Relaxed structures: Ti4Pt4Ge3Si

In Ti4Pt4Ge3Si, one Ti atom in 12 (site 1 of 4) was replaced by V or Zr. All runs used one cell of 36 atoms, in which the atoms and the lattice relaxed.

Ti4Pt4Ge3Si (R3m), relaxed in r2SCAN:
{"group": "R3m", "cell": {"a": 4.19, "c": 41.085}, "sites": [["Ge", "3a", 0, 0, 0.1253], ["Ge", "3a", 0, 0, 0.375], ["Ge", "3a", 0, 0, 0.6245], ["Pt", "3a", 0, 0, 0.0627], ["Pt", "3a", 0, 0, 0.3122], ["Pt", "3a", 0, 0, 0.5614], ["Pt", "3a", 0, 0, 0.8138], ["Si", "3a", 0, 0, 0.8751], ["Ti", "3a", 0, 0, 0.2494], ["Ti", "3a", 0, 0, 0.5002], ["Ti", "3a", 0, 0, 0.7505], ["Ti", "3a", 0, 0, 0.9999]]}

Ti4Pt4Ge3Si (R3m), relaxed in PBEsol:
{"group": "R3m", "cell": {"a": 4.171, "c": 40.895}, "sites": [["Ge", "3a", 0, 0, 0.1253], ["Ge", "3a", 0, 0, 0.3749], ["Ge", "3a", 0, 0, 0.6245], ["Pt", "3a", 0, 0, 0.0627], ["Pt", "3a", 0, 0, 0.3122], ["Pt", "3a", 0, 0, 0.5614], ["Pt", "3a", 0, 0, 0.8138], ["Si", "3a", 0, 0, 0.8751], ["Ti", "3a", 0, 0, 0.2494], ["Ti", "3a", 0, 0, 0.5002], ["Ti", "3a", 0, 0, 0.7505], ["Ti", "3a", 0, 0, 0.9999]]}

Ti4Pt4Ge3Si (started in R3m), relaxed in HSE06:
{"group": "Cm", "cell": {"a": 7.238, "b": 4.178, "c": 13.862, "beta": 100.01}, "sites": [["Ge", "2a", 0.1245, 0.5, 0.8735], ["Ge", "2a", 0.1254, 0, 0.3761], ["Ge", "2a", 0.375, 0, 0.1249], ["Pt", "2a", 0.0615, 0.5, 0.6844], ["Pt", "2a", 0.0627, 0, 0.1881], ["Pt", "2a", 0.3122, 0, 0.9367], ["Pt", "2a", 0.3137, 0.5, 0.4412], ["Si", "2a", 0.3751, 0.5, 0.6252], ["Ti", "2a", 0.0002, 0.5, 0.5007], ["Ti", "2a", 0.2494, 0, 0.7481], ["Ti", "2a", 0.2504, 0.5, 0.2513], ["Ti", "2a", 0.4999, 0.5, 0.9998]]}

V substituting for Ti (site 1 of 4) in Ti4Pt4Ge3Si (R3m), 1 in 12, spin-polarized, relaxed in r2SCAN:
36
Lattice="0.0096 7.2477 -0.008 6.2815 -3.6155 -0.008 -2.0708 -1.1956 -13.6831" pbc="T T T"
Pt 0.004 0.002 -12.827
Pt 4.213 0.033 -12.836
Pt 2.135 3.632 -12.836
Ge 4.206 -2.395 -11.968
Ge 2.107 1.217 -11.964
Ge 0.029 4.84 -11.968
Ti 4.2 0.017 -10.253
Ti 2.115 3.629 -10.253
Ti 0.009 0.005 -10.242
Pt 4.198 -2.402 -9.375
Pt 2.107 1.216 -9.371
Pt 0.019 4.837 -9.375
Si 2.104 -1.199 -8.562
Si 0.014 2.422 -8.562
Si 4.205 2.428 -8.568
Ti 4.201 -2.402 -6.859
Ti 2.112 1.219 -6.857
Ti 0.02 4.839 -6.859
Pt 4.209 2.43 -6.052
Pt 2.106 -1.196 -6.043
Pt 0.017 2.422 -6.043
Ge 4.205 0.013 -5.154
Ge 2.114 3.635 -5.154
Ge 0.012 0.007 -5.138
Ti 2.107 -1.192 -3.441
Ti 0.021 2.421 -3.441
Ti 4.206 2.428 -3.448
Pt 0.011 0.007 -2.558
Pt 4.207 0.011 -2.581
Pt 2.113 3.638 -2.581
Ge 4.202 -2.407 -1.71
Ge 2.106 1.216 -1.714
Ge 0.016 4.842 -1.71
V -0.001 0 -0.002
Ti 4.189 0.01 -0.007
Ti 2.103 3.623 -0.007

V substituting for Ti (site 1 of 4) in Ti4Pt4Ge3Si (R3m), 1 in 12, spin-polarized, relaxed in PBEsol:
36
Lattice="0.0004 7.2161 -0.0003 6.2495 -3.6077 -0.0003 -2.0824 -1.2023 -13.6215" pbc="T T T"
Pt -0.025 -0.014 -12.768
Pt 4.167 0.03 -12.769
Pt 2.11 3.594 -12.769
Ge 4.167 -2.39 -11.902
Ge 2.071 1.196 -11.902
Ge 0.014 4.804 -11.902
Ti -0.005 -0.003 -10.197
Ti 4.167 0.006 -10.197
Ti 2.089 3.605 -10.197
Pt 4.166 -2.403 -9.324
Pt 2.082 1.202 -9.324
Pt 0.002 4.81 -9.324
Si 2.083 -1.202 -8.519
Si 0 2.405 -8.519
Si 4.167 2.406 -8.516
Ti 4.166 -2.405 -6.82
Ti 2.085 1.204 -6.82
Ti 0.001 4.81 -6.82
Pt 2.082 -1.201 -6.011
Pt 0.001 2.403 -6.011
Pt 4.169 2.407 -6.009
Ge 0.001 0 -5.109
Ge 4.167 0 -5.12
Ge 2.084 3.609 -5.12
Ti 2.081 -1.201 -3.421
Ti 0.001 2.403 -3.421
Ti 4.17 2.407 -3.42
Pt 4.167 0 -2.558
Pt 2.084 3.609 -2.558
Pt 0 0 -2.535
Ge 4.17 -2.407 -1.697
Ge 2.08 1.201 -1.697
Ge 0.001 4.815 -1.697
V 0 0 -0.007
Ti 4.167 0 0.001
Ti 2.084 3.608 0.001

V substituting for Ti (site 1 of 4) in Ti4Pt4Ge3Si (R3m), 1 in 12, spin-polarized, relaxed in HSE06:
36
Lattice="0.0124 7.2264 -0.0107 6.2644 -3.6024 -0.0107 -2.0572 -1.1877 -13.6373" pbc="T T T"
V 4.212 2.432 -13.653
Pt 0.012 0.007 -12.787
Pt 4.21 0.034 -12.796
Pt 2.135 3.629 -12.796
Ge 4.202 -2.382 -11.932
Ge 2.105 1.216 -11.925
Ge 0.038 4.83 -11.932
Ti 0.011 0.006 -10.204
Ti 4.193 0.02 -10.219
Ti 2.114 3.621 -10.219
Pt 4.19 -2.391 -9.349
Pt 2.105 1.215 -9.343
Pt 0.024 4.824 -9.349
Si 2.102 -1.192 -8.534
Si 0.018 2.416 -8.534
Si 4.199 2.424 -8.545
Ti 4.194 -2.39 -6.838
Ti 2.111 1.219 -6.835
Ti 0.028 4.827 -6.838
Pt 2.106 -1.19 -6.02
Pt 0.023 2.418 -6.02
Pt 4.205 2.428 -6.036
Ge 0.017 0.01 -5.124
Ge 4.2 0.019 -5.141
Ge 2.116 3.627 -5.141
Ti 2.108 -1.183 -3.429
Ti 0.029 2.417 -3.429
Ti 4.199 2.424 -3.44
Pt 0.017 0.01 -2.554
Pt 4.204 0.016 -2.579
Pt 2.116 3.633 -2.579
Ge 4.192 -2.394 -1.711
Ge 2.111 1.219 -1.716
Ge 0.023 4.828 -1.711
Ti 4.177 0.015 -0.011
Ti 2.101 3.61 -0.011

Zr substituting for Ti (site 1 of 4) in Ti4Pt4Ge3Si (R3m), 1 in 12, relaxed in r2SCAN:
36
Lattice="0 7.2808 0 6.3053 -3.6404 0 -2.1018 -1.2135 -13.7442" pbc="T T T"
Ti 2.102 -1.213 -13.742
Ti 0 2.427 -13.742
Pt 4.204 -0.063 -12.85
Pt 0.055 0.032 -12.85
Pt 2.047 3.672 -12.85
Ge 4.204 -2.44 -11.969
Ge 2.113 1.22 -11.969
Ge -0.011 4.86 -11.969
Ti 0.005 0.003 -10.269
Ti 4.204 -0.006 -10.27
Ti 2.097 3.643 -10.27
Pt 4.204 -2.429 -9.39
Pt 2.103 1.214 -9.39
Pt -0.001 4.855 -9.39
Si 2.102 -1.214 -8.587
Si 0 2.428 -8.587
Si 4.203 2.427 -8.588
Ti 4.205 -2.428 -6.878
Ti 2.101 1.213 -6.878
Ti -0.001 4.856 -6.878
Pt 2.106 -1.216 -6.072
Pt 0 2.432 -6.072
Pt 4.199 2.424 -6.071
Ge 0 0 -5.209
Ge 4.204 0 -5.176
Ge 2.102 3.64 -5.176
Ti 2.102 -1.213 -3.471
Ti 0 2.427 -3.471
Ti 4.204 2.427 -3.471
Pt 0 0 -2.662
Pt 4.204 0 -2.598
Pt 2.102 3.64 -2.598
Ge 4.184 -2.415 -1.736
Ge 2.122 1.225 -1.736
Ge 0 4.831 -1.736
Zr 0 0 -0.006

Zr substituting for Ti (site 1 of 4) in Ti4Pt4Ge3Si (R3m), 1 in 12, relaxed in PBEsol:
36
Lattice="0 7.2464 0 6.2756 -3.6232 0 -2.0918 -1.2077 -13.6791" pbc="T T T"
Pt 4.184 -0.061 -12.79
Pt 0.053 0.031 -12.79
Pt 2.039 3.654 -12.79
Ge 4.184 -2.43 -11.913
Ge 2.104 1.215 -11.913
Ge -0.012 4.838 -11.913
Ti 0.005 0.003 -10.221
Ti 4.184 -0.005 -10.221
Ti 2.087 3.626 -10.221
Pt 4.184 -2.417 -9.345
Pt 2.093 1.208 -9.345
Pt -0.001 4.832 -9.345
Si 2.092 -1.208 -8.548
Si 0 2.416 -8.548
Si 4.183 2.415 -8.549
Ti 4.185 -2.417 -6.844
Ti 2.091 1.207 -6.844
Ti 0 4.833 -6.844
Pt 2.096 -1.21 -6.043
Pt 0 2.42 -6.043
Pt 4.179 2.413 -6.042
Ge 0 0 -5.185
Ge 4.184 0 -5.152
Ge 2.092 3.623 -5.152
Ti 2.093 -1.208 -3.454
Ti 0 2.416 -3.454
Ti 4.183 2.415 -3.454
Pt 0 0 -2.647
Pt 4.184 0 -2.585
Pt 2.092 3.623 -2.585
Ge 4.165 -2.405 -1.727
Ge 2.11 1.218 -1.727
Ge 0 4.81 -1.727
Zr 0 0 -0.006
Ti 4.184 0 0
Ti 2.092 3.623 0

Zr substituting for Ti (site 1 of 4) in Ti4Pt4Ge3Si (R3m), 1 in 12, relaxed in HSE06:
36
Lattice="0.0007 7.2595 -0.0003 6.2873 -3.6292 -0.0003 -2.0949 -1.2095 -13.699" pbc="T T T"
Ti 2.097 -1.209 -13.695
Ti 0.001 2.42 -13.695
Pt 4.193 -0.062 -12.807
Pt 0.056 0.032 -12.807
Pt 2.043 3.662 -12.807
Ge 4.193 -2.433 -11.933
Ge 2.109 1.218 -11.933
Ge -0.011 4.847 -11.933
Ti 0.006 0.004 -10.235
Ti 4.193 -0.005 -10.235
Ti 2.092 3.633 -10.235
Pt 4.193 -2.421 -9.362
Pt 2.098 1.211 -9.362
Pt 0 4.841 -9.362
Si 2.097 -1.21 -8.56
Si 0.001 2.421 -8.56
Si 4.192 2.42 -8.561
Ti 4.193 -2.421 -6.856
Ti 2.096 1.21 -6.856
Ti 0 4.842 -6.856
Pt 2.1 -1.212 -6.05
Pt 0.001 2.425 -6.05
Pt 4.188 2.418 -6.049
Ge 0.001 0 -5.194
Ge 4.192 0 -5.161
Ge 2.096 3.63 -5.161
Ti 2.096 -1.21 -3.459
Ti 0 2.42 -3.459
Ti 4.192 2.42 -3.459
Pt 0 0 -2.653
Pt 4.192 0 -2.589
Pt 2.096 3.63 -2.589
Ge 4.173 -2.409 -1.729
Ge 2.115 1.221 -1.729
Ge 0.001 4.818 -1.729
Zr 0 0 -0.005
